Relaxed structures: GaAlO3

Hydrostatic pressure was applied to GaAlO3. The atoms and the lattice relaxed at each pressure.

GaAlO3 (R3c), at 2.5 GPa, relaxed in PBEsol:
{"group": "R3c", "cell": {"a": 4.872, "c": 13.144}, "sites": [["Al", "6a", 0, 0, 0.3505], ["Ga", "6a", 0, 0, 0.1413], ["O", "18b", 0.0388, 0.3534, 0.9194]]}

GaAlO3 (R3c), at 5 GPa, relaxed in PBEsol:
{"group": "R3c", "cell": {"a": 4.857, "c": 13.091}, "sites": [["Al", "6a", 0, 0, 0.3505], ["Ga", "6a", 0, 0, 0.1412], ["O", "18b", 0.0389, 0.3533, 0.9194]]}

GaAlO3 (R3c), at 10 GPa, relaxed in PBEsol:
{"group": "R3c", "cell": {"a": 4.828, "c": 12.991}, "sites": [["Al", "6a", 0, 0, 0.1496], ["Ga", "6a", 0, 0, 0.359], ["O", "18b", 0.0196, 0.3137, 0.7471]]}
